Relaxed structures: SrTiO3

Biaxial strain was applied to SrTiO3 in the (0001) plane. Positive strain is tensile. Indices refer to the conventional cell of the ordered crystal (P63/mmc). The atoms and the rest of the lattice relaxed, so that the only stress is the imposed one.

SrTiO3 (P63/mmc), +1.2% biaxial strain in the (0001) plane, relaxed in PBE (VASP):
{"group": "P6_3/mmc", "cell": {"a": 5.694, "c": 13.768}, "sites": [["O", "6h", 0.025, 0.5125, 0.75], ["O", "12k", 0.1644, 0.3288, 0.5819], ["Sr", "2b", 0, 0, 0.25], ["Sr", "4f", "1/3", "2/3", 0.1055], ["Ti", "2a", 0, 0, 0], ["Ti", "4f", "1/3", "2/3", 0.6523]]}

SrTiO3 (P63/mmc), +2.4% biaxial strain in the (0001) plane, relaxed in PBE (VASP):
{"group": "P6_3/mmc", "cell": {"a": 5.761, "c": 13.679}, "sites": [["O", "6h", 0.0276, 0.5138, 0.75], ["O", "12k", 0.1644, 0.3288, 0.5818], ["Sr", "2b", 0, 0, 0.25], ["Sr", "4f", "1/3", "2/3", 0.1063], ["Ti", "2a", 0, 0, 0], ["Ti", "4f", "1/3", "2/3", 0.6516]]}

SrTiO3 (P63/mmc), +3.6% biaxial strain in the (0001) plane, relaxed in PBE (VASP):
{"group": "P6_3/mmc", "cell": {"a": 5.829, "c": 13.596}, "sites": [["O", "6h", 0.0302, 0.5151, 0.75], ["O", "12k", 0.1644, 0.3288, 0.5817], ["Sr", "2b", 0, 0, 0.25], ["Sr", "4f", "1/3", "2/3", 0.1069], ["Ti", "2a", 0, 0, 0], ["Ti", "4f", "1/3", "2/3", 0.6509]]}

SrTiO3 (P63/mmc), +3.6% biaxial strain in the (0001) plane, other dimensions held, relaxed in PBE (VASP):
{"group": "P6_3/mmc", "cell": {"a": 5.829, "c": 13.862}, "sites": [["O", "6h", 0.0313, 0.5156, 0.75], ["O", "12k", 0.1644, 0.3287, 0.582], ["Sr", "2b", 0, 0, 0.25], ["Sr", "4f", "1/3", "2/3", 0.1072], ["Ti", "2a", 0, 0, 0], ["Ti", "4f", "1/3", "2/3", 0.6516]]}
